Relaxed structures: AlBNP

A uniaxial stress strained AlBNP along [11-20]. Positive strain is tensile. Indices refer to the conventional cell of the ordered crystal (P3m1). The atoms and the rest of the lattice relaxed, so that the only stress is the imposed one.

AlBNP (P3m1), -1% uniaxial strain along [11-20], relaxed in PBEsol (Quantum ESPRESSO):
{"group": "Cm", "cell": {"a": 5.476, "b": 3.123, "c": 5.31, "beta": 90.12}, "sites": [["Al", "2a", 0.0001, 0, 0.0472], ["B", "2a", 0.3332, 0, 0.4534], ["N", "2a", 0.3322, 0, 0.1533], ["P", "2a", 0.0011, 0, 0.5961]]}

AlBNP (P3m1), -1% uniaxial strain along [11-20], relaxed in PBE (VASP):
{"group": "Cm", "cell": {"a": 5.507, "b": 3.141, "c": 5.337, "beta": 90.11}, "sites": [["Al", "2a", 0.0002, 0, 0.0473], ["B", "2a", 0.3332, 0, 0.4538], ["N", "2a", 0.3323, 0, 0.1531], ["P", "2a", 0.001, 0, 0.5957]]}

AlBNP (P3m1), -1% uniaxial strain along [11-20], relaxed in LDA (SIESTA):
{"group": "Cm", "cell": {"a": 5.448, "b": 3.107, "c": 5.283, "beta": 90.11}, "sites": [["Al", "2a", 0.0002, 0, 0.0472], ["B", "2a", 0.3332, 0, 0.4531], ["N", "2a", 0.3323, 0, 0.1525], ["P", "2a", 0.001, 0, 0.5971]]}

AlBNP (P3m1), -0.5% uniaxial strain along [11-20], relaxed in PBEsol (Quantum ESPRESSO):
{"group": "Cm", "cell": {"a": 5.47, "b": 3.139, "c": 5.307, "beta": 90.07}, "sites": [["Al", "2a", 0, 0, 0.0475], ["B", "2a", 0.3333, 0, 0.4534], ["N", "2a", 0.3328, 0, 0.1531], ["P", "2a", 0.0006, 0, 0.596]]}

AlBNP (P3m1), -0.5% uniaxial strain along [11-20], relaxed in PBE (VASP):
{"group": "Cm", "cell": {"a": 5.502, "b": 3.157, "c": 5.334, "beta": 90.05}, "sites": [["Al", "2a", 0.0001, 0, 0.0476], ["B", "2a", 0.3333, 0, 0.4538], ["N", "2a", 0.3328, 0, 0.1529], ["P", "2a", 0.0005, 0, 0.5957]]}

AlBNP (P3m1), -0.5% uniaxial strain along [11-20], relaxed in LDA (SIESTA):
{"group": "Cm", "cell": {"a": 5.442, "b": 3.123, "c": 5.281, "beta": 90.05}, "sites": [["Al", "2a", 0.0001, 0, 0.0474], ["B", "2a", 0.3333, 0, 0.4531], ["N", "2a", 0.3328, 0, 0.1523], ["P", "2a", 0.0005, 0, 0.5971]]}

AlBNP (P3m1), +0.5% uniaxial strain along [11-20], relaxed in PBEsol (Quantum ESPRESSO):
{"group": "Cm", "cell": {"a": 5.458, "b": 3.17, "c": 5.3, "beta": 90.04}, "sites": [["Al", "2a", 0.0002, 0, 0.048], ["B", "2a", 0.1665, 0.5, 0.4534], ["N", "2a", 0.1662, 0.5, 0.1527], ["P", "2a", 0.0004, 0, 0.5959]]}

AlBNP (P3m1), +0.5% uniaxial strain along [11-20], relaxed in PBE (VASP):
{"group": "Cm", "cell": {"a": 5.49, "b": 3.189, "c": 5.328, "beta": 90.05}, "sites": [["Al", "2a", 0.0001, 0, 0.048], ["B", "2a", 0.1666, 0.5, 0.4538], ["N", "2a", 0.1662, 0.5, 0.1526], ["P", "2a", 0.0004, 0, 0.5956]]}

AlBNP (P3m1), +0.5% uniaxial strain along [11-20], relaxed in LDA (SIESTA):
{"group": "Cm", "cell": {"a": 5.43, "b": 3.154, "c": 5.274, "beta": 90.05}, "sites": [["Al", "2a", 0.0001, 0, 0.0479], ["B", "2a", 0.1666, 0.5, 0.4532], ["N", "2a", 0.1661, 0.5, 0.1519], ["P", "2a", 0.0005, 0, 0.5969]]}

AlBNP (P3m1), +1% uniaxial strain along [11-20], relaxed in PBEsol (Quantum ESPRESSO):
{"group": "Cm", "cell": {"a": 5.452, "b": 3.186, "c": 5.297, "beta": 90.1}, "sites": [["Al", "2a", 0.0003, 0, 0.0483], ["B", "2a", 0.1665, 0.5, 0.4534], ["N", "2a", 0.1656, 0.5, 0.1525], ["P", "2a", 0.0009, 0, 0.5958]]}

AlBNP (P3m1), +1% uniaxial strain along [11-20], relaxed in PBE (VASP):
{"group": "Cm", "cell": {"a": 5.485, "b": 3.205, "c": 5.325, "beta": 90.1}, "sites": [["Al", "2a", 0.0002, 0, 0.0483], ["B", "2a", 0.1666, 0.5, 0.4538], ["N", "2a", 0.1656, 0.5, 0.1524], ["P", "2a", 0.0009, 0, 0.5955]]}

AlBNP (P3m1), +1% uniaxial strain along [11-20], relaxed in LDA (SIESTA):
{"group": "Cm", "cell": {"a": 5.424, "b": 3.17, "c": 5.271, "beta": 90.11}, "sites": [["Al", "2a", 0.0002, 0, 0.0482], ["B", "2a", 0.1665, 0.5, 0.4532], ["N", "2a", 0.1656, 0.5, 0.1517], ["P", "2a", 0.0011, 0, 0.5968]]}

AlBNP (P3m1), +1% uniaxial strain along [11-20], other dimensions held, relaxed in PBEsol (Quantum ESPRESSO):
{"group": "Cm", "cell": {"a": 5.464, "b": 3.186, "c": 5.303, "beta": 90.0}, "sites": [["Al", "2a", 0.0004, 0, 0.0483], ["B", "2a", 0.1665, 0.5, 0.4534], ["N", "2a", 0.1659, 0.5, 0.1526], ["P", "2a", 0.0006, 0, 0.5957]]}

AlBNP (P3m1), +1% uniaxial strain along [11-20], other dimensions held, relaxed in PBE (VASP):
{"group": "Cm", "cell": {"a": 5.496, "b": 3.205, "c": 5.331, "beta": 90.0}, "sites": [["Al", "2a", 0.0003, 0, 0.0484], ["B", "2a", 0.1665, 0.5, 0.4538], ["N", "2a", 0.1659, 0.5, 0.1525], ["P", "2a", 0.0006, 0, 0.5954]]}

AlBNP (P3m1), +1% uniaxial strain along [11-20], other dimensions held, relaxed in LDA (SIESTA):
{"group": "Cm", "cell": {"a": 5.436, "b": 3.17, "c": 5.277, "beta": 90.0}, "sites": [["Al", "2a", 0.0003, 0, 0.0482], ["B", "2a", 0.1665, 0.5, 0.4532], ["N", "2a", 0.1659, 0.5, 0.1518], ["P", "2a", 0.0007, 0, 0.5967]]}
